Relaxed structures: GeSnPCl

Films of GeSnPCl with (11-20) faces were cut to different thicknesses. Each has the bulk's composition, and bare surfaces. The in-plane lattice was held at the bulk's, and all atoms relaxed.

GeSnPCl (R3m), relaxed in PBEsol (GPAW):
{"group": "R3m", "cell": {"a": 3.916, "c": 20.359}, "sites": [["Cl", "3a", 0, 0, 0.7477], ["Ge", "3a", 0, 0, 0.9848], ["P", "3a", 0, 0, 0.2572], ["Sn", "3a", 0, 0, 0.5103]]}

The (11-20) surface of GeSnPCl (R3m), 3.9 Å film, relaxed in PBEsol (GPAW):
8
Lattice="7.1537 -0.0073 0 -2.1374 6.4376 0 0 0 14.9581" pbc="T T F"
Sn 1.738 6.063 6.231
Ge 5.695 3.595 6.436
Cl 1.29 1.568 6.896
P 3.818 4.849 7.327
P 4.886 1.63 7.631
Cl 0.222 4.787 8.062
Ge 6.764 0.376 8.522
Sn 2.806 2.844 8.728

The (11-20) surface of GeSnPCl (R3m), 5.9 Å film, relaxed in PBEsol (GPAW):
12
Lattice="7.1537 -0.0073 0 -2.1374 6.4376 0 0 0 16.9162" pbc="T T F"
Sn 3.636 0.27 6.248
Cl 1.477 1.54 6.243
P 4.04 4.723 6.584
Ge 5.708 3.08 7.04
P 4.688 1.335 8.458
Sn 2.66 3.396 8.458
Cl 0.478 5.332 8.458
Ge 4.349 6.063 8.458
Ge 5.708 3.08 9.877
P 4.04 4.723 10.332
Sn 3.636 0.27 10.668
Cl 1.477 1.54 10.673

The (11-20) surface of GeSnPCl (R3m), 7.8 Å film, relaxed in PBEsol (GPAW):
16
Lattice="7.1537 -0.0073 0 -2.1374 6.4376 0 0 0 18.8744" pbc="T T F"
Sn 4.051 0.076 6.243
Ge 5.506 3.333 6.277
Cl 1.571 1.694 6.512
P 3.714 4.763 7.129
Cl 0.114 4.761 7.334
P 5.053 1.814 8.178
Sn 2.525 2.909 8.568
Ge 4.683 6.364 8.65
Ge 5.752 3.145 10.224
Sn 1.456 6.128 10.307
P 3.985 5.033 10.696
Cl 1.183 1.543 11.54
P 4.783 1.544 11.745
Cl 0.503 4.913 12.363
Ge 6.575 0.114 12.598
Sn 2.983 3.294 12.631
